Relaxed structures: V2AlC

In V2AlC, one V atom in 16 was replaced by Mn, Zr or Bi. All runs used one cell of 32 atoms, in which the atoms and the lattice relaxed.

Mn substituting for V in V2AlC (P63/mmc), 1 in 16, relaxed in r2SCAN:
{"group": "P3m1", "cell": {"a": 5.763, "c": 13.047}, "sites": [["Al", "1a", 0, 0, 0.2506], ["Al", "1c", "2/3", "1/3", 0.7496], ["Al", "3d", 0.0003, 0.5001, 0.2509], ["Al", "3d", 0.1633, 0.3266, 0.7476], ["C", "1b", "1/3", "2/3", 0.5005], ["C", "1b", "1/3", "2/3", 0.9994], ["C", "3d", 0.3328, 0.1664, 0.502], ["C", "3d", 0.3338, 0.1669, 0.9995], ["Mn", "1a", 0, 0, 0.5831], ["V", "1a", 0, 0, 0.9144], ["V", "1c", "2/3", "1/3", 0.0859], ["V", "1c", "2/3", "1/3", 0.4153], ["V", "3d", 0.0004, 0.5002, 0.9126], ["V", "3d", 0.0009, 0.5004, 0.5859], ["V", "3d", 0.1663, 0.3326, 0.416], ["V", "3d", 0.1667, 0.3334, 0.0859]]}

Mn substituting for V in V2AlC (P63/mmc), 1 in 16, relaxed in PBEsol:
{"group": "P3m1", "cell": {"a": 5.747, "c": 12.962}, "sites": [["Al", "1a", 0, 0, 0.2505], ["Al", "1c", "2/3", "1/3", 0.7497], ["Al", "3d", 0.0001, 0.5001, 0.2508], ["Al", "3d", 0.1636, 0.3271, 0.7477], ["C", "1b", "1/3", "2/3", 0.5005], ["C", "1b", "1/3", "2/3", 0.9995], ["C", "3d", 0.3325, 0.1663, 0.5021], ["C", "3d", 0.3339, 0.1669, 0.9994], ["Mn", "1a", 0, 0, 0.5825], ["V", "1a", 0, 0, 0.9149], ["V", "1c", "2/3", "1/3", 0.0853], ["V", "1c", "2/3", "1/3", 0.4156], ["V", "3d", 0.0004, 0.5002, 0.9131], ["V", "3d", 0.0009, 0.5004, 0.5858], ["V", "3d", 0.1664, 0.3328, 0.4162], ["V", "3d", 0.1667, 0.3334, 0.0854]]}

Mn substituting for V in V2AlC (P63/mmc), 1 in 16, relaxed in HSE06:
{"group": "P3m1", "cell": {"a": 5.733, "c": 12.929}, "sites": [["Al", "1a", 0, 0, 0.2509], ["Al", "1c", "2/3", "1/3", 0.7493], ["Al", "3d", 0.0005, 0.5003, 0.2509], ["Al", "3d", 0.1627, 0.3254, 0.7473], ["C", "1b", "1/3", "2/3", 0.5008], ["C", "1b", "1/3", "2/3", 0.9993], ["C", "3d", 0.334, 0.167, 0.9994], ["C", "3d", 0.3345, 0.1672, 0.5019], ["Mn", "1a", 0, 0, 0.582], ["V", "1a", 0, 0, 0.9144], ["V", "1c", "2/3", "1/3", 0.0858], ["V", "1c", "2/3", "1/3", 0.4157], ["V", "3d", 0.0003, 0.5002, 0.9126], ["V", "3d", 0.0009, 0.5005, 0.5857], ["V", "3d", 0.1664, 0.3328, 0.4169], ["V", "3d", 0.1667, 0.3334, 0.0859]]}

Zr substituting for V in V2AlC (P63/mmc), 1 in 16, relaxed in r2SCAN:
{"group": "P3m1", "cell": {"a": 5.82, "c": 13.245}, "sites": [["Al", "1a", 0, 0, 0.2489], ["Al", "1c", "2/3", "1/3", 0.7489], ["Al", "3d", 0.0017, 0.5008, 0.2481], ["Al", "3d", 0.174, 0.348, 0.7582], ["C", "1b", "1/3", "2/3", 0.0019], ["C", "1b", "1/3", "2/3", 0.4982], ["C", "3d", 0.3324, 0.1662, 0.0018], ["C", "3d", 0.3427, 0.1714, 0.493], ["V", "1a", 0, 0, 0.915], ["V", "1c", "2/3", "1/3", 0.0867], ["V", "1c", "2/3", "1/3", 0.4086], ["V", "3d", 0.1664, 0.3327, 0.086], ["V", "3d", 0.1674, 0.3347, 0.4112], ["V", "3d", 0.5008, 0.0016, 0.9185], ["V", "3d", 0.5012, 0.0024, 0.5821], ["Zr", "1a", 0, 0, 0.5953]]}

Zr substituting for V in V2AlC (P63/mmc), 1 in 16, relaxed in PBEsol:
{"group": "P3m1", "cell": {"a": 5.805, "c": 13.151}, "sites": [["Al", "1a", 0, 0, 0.2488], ["Al", "1c", "2/3", "1/3", 0.7489], ["Al", "3d", 0.0016, 0.5008, 0.248], ["Al", "3d", 0.1738, 0.3475, 0.7582], ["C", "1b", "1/3", "2/3", 0.0018], ["C", "1b", "1/3", "2/3", 0.4982], ["C", "3d", 0.3323, 0.1662, 0.0018], ["C", "3d", 0.3423, 0.1712, 0.4932], ["V", "1a", 0, 0, 0.916], ["V", "1c", "2/3", "1/3", 0.0861], ["V", "1c", "2/3", "1/3", 0.4088], ["V", "3d", 0.1664, 0.3329, 0.0855], ["V", "3d", 0.1675, 0.3349, 0.4117], ["V", "3d", 0.5008, 0.0015, 0.919], ["V", "3d", 0.5014, 0.0027, 0.5814], ["Zr", "1a", 0, 0, 0.5948]]}

Zr substituting for V in V2AlC (P63/mmc), 1 in 16, relaxed in HSE06:
{"group": "P3m1", "cell": {"a": 5.782, "c": 13.16}, "sites": [["Al", "1a", 0, 0, 0.2489], ["Al", "1c", "2/3", "1/3", 0.7486], ["Al", "3d", 0.0021, 0.501, 0.2479], ["Al", "3d", 0.1737, 0.3473, 0.7589], ["C", "1b", "1/3", "2/3", 0.0018], ["C", "1b", "1/3", "2/3", 0.4984], ["C", "3d", 0.3325, 0.1663, 0.0019], ["C", "3d", 0.3435, 0.1717, 0.4926], ["V", "1a", 0, 0, 0.9155], ["V", "1c", "2/3", "1/3", 0.0868], ["V", "1c", "2/3", "1/3", 0.4081], ["V", "3d", 0.1664, 0.3327, 0.0858], ["V", "3d", 0.1674, 0.3347, 0.4114], ["V", "3d", 0.5011, 0.0023, 0.9189], ["V", "3d", 0.5017, 0.0035, 0.5816], ["Zr", "1a", 0, 0, 0.5953]]}

Bi substituting for V in V2AlC (P63/mmc), 1 in 16, relaxed in r2SCAN:
{"group": "P3m1", "cell": {"a": 5.819, "c": 13.541}, "sites": [["Al", "1a", 0, 0, 0.2464], ["Al", "1c", "2/3", "1/3", 0.7511], ["Al", "3d", 0.0034, 0.5017, 0.2453], ["Al", "3d", 0.1811, 0.3622, 0.7717], ["Bi", "1a", 0, 0, 0.6226], ["C", "1b", "1/3", "2/3", 0.0044], ["C", "1b", "1/3", "2/3", 0.4929], ["C", "3d", 0.3319, 0.1659, 0.0052], ["C", "3d", 0.3423, 0.1711, 0.4838], ["V", "1a", 0, 0, 0.9193], ["V", "1c", "2/3", "1/3", 0.0881], ["V", "1c", "2/3", "1/3", 0.3993], ["V", "3d", 0.1665, 0.333, 0.0869], ["V", "3d", 0.167, 0.3339, 0.4063], ["V", "3d", 0.5023, 0.0046, 0.9235], ["V", "3d", 0.5067, 0.0134, 0.5693]]}

Bi substituting for V in V2AlC (P63/mmc), 1 in 16, relaxed in PBEsol:
{"group": "P3m1", "cell": {"a": 5.803, "c": 13.436}, "sites": [["Al", "1a", 0, 0, 0.2464], ["Al", "1c", "2/3", "1/3", 0.7502], ["Al", "3d", 0.0029, 0.5014, 0.2455], ["Al", "3d", 0.1804, 0.3607, 0.7715], ["Bi", "1a", 0, 0, 0.6196], ["C", "1b", "1/3", "2/3", 0.0042], ["C", "1b", "1/3", "2/3", 0.4926], ["C", "3d", 0.3317, 0.1659, 0.0051], ["C", "3d", 0.3414, 0.1707, 0.4846], ["V", "1a", 0, 0, 0.9198], ["V", "1c", "2/3", "1/3", 0.0876], ["V", "1c", "2/3", "1/3", 0.4002], ["V", "3d", 0.1666, 0.3331, 0.0865], ["V", "3d", 0.1671, 0.3342, 0.4068], ["V", "3d", 0.5023, 0.0045, 0.9237], ["V", "3d", 0.5059, 0.0118, 0.5696]]}

Bi substituting for V in V2AlC (P63/mmc), 1 in 16, relaxed in HSE06:
{"group": "P3m1", "cell": {"a": 5.781, "c": 13.482}, "sites": [["Al", "1a", 0, 0, 0.2463], ["Al", "1c", "2/3", "1/3", 0.7515], ["Al", "3d", 0.0037, 0.5018, 0.2449], ["Al", "3d", 0.1805, 0.3611, 0.7738], ["Bi", "1a", 0, 0, 0.6226], ["C", "1b", "1/3", "2/3", 0.0051], ["C", "1b", "1/3", "2/3", 0.4926], ["C", "3d", 0.332, 0.166, 0.0059], ["C", "3d", 0.3426, 0.1713, 0.4824], ["V", "1a", 0, 0, 0.921], ["V", "1c", "2/3", "1/3", 0.0882], ["V", "1c", "2/3", "1/3", 0.3975], ["V", "3d", 0.1664, 0.3327, 0.0868], ["V", "3d", 0.1671, 0.3343, 0.4058], ["V", "3d", 0.5026, 0.0053, 0.9247], ["V", "3d", 0.5081, 0.0162, 0.5675]]}
